Crystal record: NbWSn2S8 (Cm)

The starting structure is that of WS2 (R3m), with 1/2 of the W replaced by Sn and 1/4 of the W replaced by Nb in one ordered arrangement.

How was it computed?
We optimised the atoms and lattice with plane-wave PBE+D3(BJ) in GPAW, keeping the symmetry.

Computing times, on virtual CPUs of a shared server
Method | k-points | One run
PBE+D3(BJ) (GPAW) | 6×6×6 | 3.2 min on 8 CPUs
One run is the wall time to compute the 12-atom cell from scratch, at fixed geometry with those k-points, plus any analysis of its bands, orbitals and charges, which differs between methods.

The density of states is a broadened average over interpolated bands, and can be 20% or more from the value at the Fermi level itself. The formation energy's elemental references include the S8 molecule. The k-mesh alone can make changes of about 3% in the density of states, so its trend here is hardly resolved.

What does the calculation predict?
Property | PBE+D3(BJ)
Formation energy (eV/atom) | −0.534
Volume per atom (Å³) | 20.43
Density of states within 0.4 eV of E_F (states/eV per atom) | 0.37

It has no band gap in PBE+D3(BJ), and the states at the Fermi level are mainly S p, W d and Nb d.

Where are the atoms?
Monoclinic, Cm (No. 8), with a = 12.245 Å, b = 6.827 Å, c = 6.244 Å, β = 110.1°
S 2a (0.8578, 0, 0.611), 2a (0.1317, 0, 0.772), 4b (0.3714, 0.243, 0.046), 4b (0.1380, 0.259, 0.233), 2a (0.3593, 0, 0.617), 2a (0.6292, 0, 0.780)
Nb 2a (0.0135, 0, 0.005)
Sn 4b (0.4853, 0.251, 0.491)
W 2a (0.5068, 0, 0.999)